Orthorhombic TlHClF from first principles

This crystal was built from CsHF2 (I4/mcm) by replacing 50% of the F by Cl in an ordered pattern, then replacing Cs by Tl.

Method
Structure relaxed by PBEsol in the program GPAW. Also run on that structure: the hybrid HSE06 (VASP) and mBJ (VASP).

Computing times, on virtual CPUs of a shared Intel Xeon server
Method | k-points | One run
PBEsol (GPAW) | 5×5×5 | 1.8 min on 2 CPUs
mBJ (VASP) | 5×5×5 | not given
HSE06 (VASP) | 3×3×3 | not given
One run is the wall time to compute the 8-atom cell from scratch, at fixed geometry with those k-points, plus any analysis of its bands, orbitals and charges, which differs between methods.

Spin-orbit coupling is left out of the properties listed below, though the crystal holds Tl.

Structure
The crystal is orthorhombic (Ima2). Its primitive cell in POSCAR format:
TlHClF
1.0
-3.7223 3.2962 3.302
-3.7223 -3.2962 -3.302
3.7223 -3.2962 3.302
H Cl F Tl
2 2 2 2
Direct
0.5638 0.0287 0.5924
0.9362 0.5287 0.4649
0.3669 0.8404 0.2073
0.1331 0.3404 0.4734
0.8244 0.6329 0.4573
0.6756 0.1329 0.8086
0.75 0.748 0.998
0.25 0.248 0.998

Properties
Band gap (eV): PBEsol gives 2.64, HSE06 gives 3.75, mBJ gives 4.08
Formation energy (eV/atom): PBEsol gives −1.278
Volume per atom (Å³): PBEsol gives 20.26
Harmonic-mean electron mass (m_e): PBEsol gives 0.387
Harmonic-mean hole mass (m_e): PBEsol gives 0.96

In PBEsol the gap is direct; the valence edge is mainly Cl p and Tl s; the conduction edge is mainly Tl p. The machine-learned potential PET-MAD-S 1.6 has no result, as it relaxes the parent to another structure.